Computed properties of FeWCoNi (Cmme)

This crystal was built from W2CoNi (P2/m; itself made from CoFe by substitution) by replacing 50% of the W by Fe in an ordered pattern.

VASP relaxed the cell in PBEsol, with PBE PAW potentials (Fe, Co, Ni, W_sv), a 450 eV cutoff, Gaussian smearing of 0.1 eV. That geometry also served for LAK (VASP) and all-electron LDA (FLEUR). A copy was also relaxed with the machine-learned potential MACE-MPA-0.

Computing times, on virtual CPUs of a shared server
Method | k-points | One run
PBEsol (VASP) | 9×9×7 | not given
LDA (FLEUR) | 9×9×7 | 26 min on 4 CPUs
LAK (VASP) | 9×9×7 | not given
MACE-MPA-0 | n/a | under 1 s on 1 CPU
One run is the wall time to compute the 8-atom cell from scratch, at fixed geometry with those k-points, plus any analysis of its bands, orbitals and charges, which differs between methods.

The density of states is a broadened average over interpolated bands, and can be 20% or more from the value at the Fermi level itself. The spins were started parallel, and another order may lie lower.

The crystal is orthorhombic (Cmme). Its primitive cell in POSCAR format:
FeWCoNi
1.0
-2.4814 3.6346 0.4283
-2.4814 -3.6346 0.4283
0.8549 0 4.9529
Co Ni Fe W
2 2 2 2
Direct
0 0 0.5
0.5 0.5 0.5
0 0 0
0.5 0.5 0
0 0.5 0.2486
0.5 0 0.7514
0.5 0 0.2591
0 0.5 0.7409

At 0 K, MACE-MPA-0 finds no imaginary vibration in a supercell of 64 atoms. Its PBEsol energy of mixing from W2CoNi and Fe2CoNi in the Pmmm structure is −79 meV/atom.

Property | Method and value
Formation energy (eV/atom) | PBEsol gives −0.059, MACE-MPA-0 gives −0.021
Spin moment per atom (μB) | PBEsol gives 0.50, LAK gives 0.65, LDA gives 0.42
Volume per atom (Å³) | PBEsol gives 11.50, MACE-MPA-0 gives 11.83
Bulk modulus (GPa) | MACE-MPA-0 gives 244
Density of states within 0.4 eV of E_F (states/eV per atom) | PBEsol gives 0.86, LAK gives 0.54, LDA gives 1.00

It has no band gap in PBEsol, and the states at the Fermi level are mainly Fe d, Co d and Ni d.